Relaxed structures: CuCrS2

In CuCrS2, one Cu atom in 7 was replaced by Ni or Pd. All runs used one cell of 28 atoms, in which the atoms and the lattice relaxed.

CuCrS2 (R3m), spin-polarized, relaxed in LAK (VASP):
{"group": "R3m", "cell": {"a": 3.574, "c": 18.611}, "sites": [["Cr", "3a", 0, 0, 0.0007], ["Cu", "3a", 0, 0, 0.8536], ["S", "3a", 0, 0, 0.2552], ["S", "3a", 0, 0, 0.7342]]}

Ni substituting for Cu in CuCrS2 (R3m), 1 in 7, spin-polarized, relaxed in PBEsol (VASP):
{"group": "R3", "cell": {"a": 9.152, "c": 17.975}, "sites": [["Cr", "3a", 0, 0, 0.9979], ["Cr", "9b", 0.0476, 0.2358, 0.6681], ["Cr", "9b", 0.1431, 0.7155, 0.9994], ["Cu", "9b", 0.0503, 0.24, 0.5215], ["Cu", "9b", 0.1409, 0.7137, 0.8543], ["Ni", "3a", 0, 0, 0.8597], ["S", "3a", 0, 0, 0.2536], ["S", "3a", 0, 0, 0.7395], ["S", "9b", 0.0469, 0.2351, 0.9194], ["S", "9b", 0.0475, 0.2379, 0.4005], ["S", "9b", 0.1433, 0.7135, 0.7336], ["S", "9b", 0.1443, 0.715, 0.2549]]}

Pd substituting for Cu in CuCrS2 (R3m), 1 in 7, spin-polarized, relaxed in PBEsol (VASP):
{"group": "R3", "cell": {"a": 9.162, "c": 18.176}, "sites": [["Cr", "3a", 0, 0, 0.9984], ["Cr", "9b", 0.0473, 0.2382, 0.6663], ["Cr", "9b", 0.1428, 0.7136, 0.0006], ["Cu", "9b", 0.0515, 0.2431, 0.5215], ["Cu", "9b", 0.1423, 0.7157, 0.8543], ["Pd", "3a", 0, 0, 0.8536], ["S", "3a", 0, 0, 0.255], ["S", "3a", 0, 0, 0.7295], ["S", "9b", 0.0471, 0.2388, 0.4013], ["S", "9b", 0.0499, 0.2427, 0.925], ["S", "9b", 0.1422, 0.7148, 0.2537], ["S", "9b", 0.1435, 0.7154, 0.7339]]}

Pd substituting for Cu in CuCrS2 (R3m), 1 in 7, spin-polarized, relaxed in LAK (VASP):
{"group": "R3", "cell": {"a": 9.478, "c": 18.71}, "sites": [["Cr", "3a", 0, 0, 0.9992], ["Cr", "9b", 0.0469, 0.2393, 0.6667], ["Cr", "9b", 0.1432, 0.7139, 0.0015], ["Cu", "9b", 0.0523, 0.2441, 0.5208], ["Cu", "9b", 0.1407, 0.7116, 0.8538], ["Pd", "3a", 0, 0, 0.8496], ["S", "3a", 0, 0, 0.2561], ["S", "3a", 0, 0, 0.7276], ["S", "9b", 0.0476, 0.2388, 0.4015], ["S", "9b", 0.0503, 0.2438, 0.9251], ["S", "9b", 0.1417, 0.7145, 0.2543], ["S", "9b", 0.1437, 0.7154, 0.734]]}
